Crystal record: TaCu2Ga3 (P4/mmm)

This crystal was modelled from TaCu2Zn3 (P4/mmm) by replacing Zn by Ga.

Method
r2SCAN: meta-GGA DFT (our DFT code), gave the structure
PBEsol: plane-wave DFT (our DFT code), relaxed for itself

Computing times, on virtual CPUs of a shared AMD EPYC server
Method | k-points | One run
r2SCAN (our DFT code) | 13×13×4 | 50 s on 1 CPU
PBEsol (our DFT code) | 13×13×4 | 30 s on 1 CPU
MS2 (GPAW) | 13×13×4 | not given
HSE06 (our DFT code) | 11×11×3 | 32 s on 4 CPUs
M06-SX (VASP) | 12×12×4 | not given
One run is the wall time to compute the 6-atom cell from scratch, at fixed geometry with those k-points, plus any analysis of its bands, orbitals and charges, which differs between methods. M06-SX (VASP) takes its exact exchange from every second k-point along each axis.

The plasma energy is the unscreened one, from the bands' slopes on the Fermi surface, which was sampled on a fine grid of its own, and not on the k-mesh. It is not the plasmon's energy, which is shifted by transitions between bands. Among metals that have been measured, Drude fits to optical data mostly come within 10% of such values for simple and noble metals. They are up to about 40% lower for transition metals and their compounds, and lower still for strongly correlated ones. The mean over directions is a root mean square. Spin-orbit coupling can matter with Ta: in tests on metals with 5d elements, it lowered the plasma energy by 5% typically and 17% at most. The product ρλ of resistivity and mean free path follows from the Fermi surface alone, which was sampled on a fine grid of its own, and not on the k-mesh. It assumes one mean free path λ for all electrons, and gives neither ρ nor λ by itself. The smaller it is, the less resistivity a thin film's or wire's surfaces add. As a guide to real films it is rough: among metals that have been measured, fits to resistivity against thickness match it for some, and are larger for most, at times tenfold. The mean over directions is a harmonic one. Spin-orbit coupling can matter with Ta: in tests on W and Pt, it raised ρλ by 10 to 25%.

Structure
The crystal is tetragonal (P4/mmm). Its primitive cell in extended XYZ format, in Å:
6
Lattice="2.7429 0 0 0 2.7429 0 0 0 11.488" pbc="T T T"
Cu 0 0 3.893
Cu 0 0 7.595
Ga 1.371 1.371 5.744
Ga 1.371 1.371 2.105
Ga 1.371 1.371 9.383
Ta 0 0 0

Stability
At 0 K, PBEsol finds it unstable against strain.

Properties
Formation energy (eV/atom): r2SCAN gives −0.030, PBEsol gives −0.056
Volume per atom (Å³): r2SCAN gives 14.41, PBEsol gives 14.24
Drude plasma energy (mean over directions), in eV: r2SCAN gives 5.54, PBEsol gives 5.61
Resistivity times mean free path, ρλ (mean over directions), in 10⁻¹⁶ Ω m²: r2SCAN gives 11.6, PBEsol gives 10.4

It has no band gap in r2SCAN. It has none in HSE06 or M06-SX either. VdW-DF2 in the program VASP disagrees on the volume per atom, giving 16.89 Å³.